Sr2Cr3Ge2 (Pmma)

The starting structure is that of Ca2Ni3Ge2 (Pmma), with Ni replaced by Cr, and Ca replaced by Sr.

Method
VASP relaxed the atoms and the lattice in PBE, with PBE PAW potentials (Cr_pv, Ge_d, Sr_sv), a 520 eV cutoff, Gaussian smearing of 0.1 eV and 3×6×3 k-points along the computed cell's own vectors. The spins are collinear and spin–orbit coupling is left out, so no moment has an orbital part. An atom's moment is the part within a sphere round it, so the atoms' moments needn't add up to the cell's. In a test, such moments on V to Ni lay typically 0.2 to 0.4 μB from measured ordered moments. In a test, a search of spin orders like the one below ended with antiparallel spins for three in four known antiferromagnets, and with parallel ones for seven in eight ferromagnets.

Computing times, on virtual CPUs of a shared Intel Xeon server
Method | k-points | Work | Runs | Total CPU time
PBE (VASP) | 3×6×3 | 1 cell of 14 atoms, relaxed | 11 | 35 h
A total includes any relaxation, mostly from another method's geometry, and further runs for band edges, spin states, other properties or references, whose cells and meshes can differ.

The PBE formation energy is against the pure elements, each relaxed by the same method, and has no fitted corrections. In a test on known compounds, such values lay typically 0.05 eV per atom from measured enthalpies, and over 0.18 in one case of ten. It doesn't show whether the crystal is stable against other compounds.

Structure
The crystal is orthorhombic (Pmma). Its 14-atom cell in extended XYZ format, in Å:
14
Lattice="9.5125 0 0 0 4.2498 0 0 0 7.9119" pbc="T T T"
Cr 2.378 2.125 1.351
Cr 7.134 2.125 6.561
Cr 0.898 0 1.107
Cr 8.615 0 6.804
Cr 3.858 0 1.107
Cr 5.654 0 6.804
Ge 2.378 0 3.155
Ge 7.134 0 4.757
Ge 0 2.125 0
Ge 4.756 2.125 0
Sr 2.378 0 6.382
Sr 7.134 0 1.53
Sr 0 2.125 3.956
Sr 4.756 2.125 3.956

Spin moments in μB, in the same order of atoms:
PBE: 2.80 −2.80 −2.94 2.94 −2.94 2.94 0.03 −0.03 0.00 0.00 0.01 −0.01 0.00 0.00

Results
Net spin moment of the 14-atom cell: PBE gives 0.00 μB
Formation energy: PBE gives −0.051 eV/atom
Volume: PBE gives 22.85 Å³ per atom

In PBE the state given has antiparallel spins that cancel, and no gap or one of under 0.1 eV. Its spins started with sizes of 3 μB on Cr. The crystal was first relaxed from a start with parallel spins, and two other patterns of signs were then tried at that geometry. The lower lay 60 meV per atom of Cr below the first state, so it was relaxed in its turn and is the one given. The first had antiparallel spins that don't cancel, with a net moment of 6.63 μB for this cell. An order that wasn't tried may lie lower. The relaxation kept the symmetry of the atoms and their starting spins. Any distortions of under 0.02 Å were then averaged out.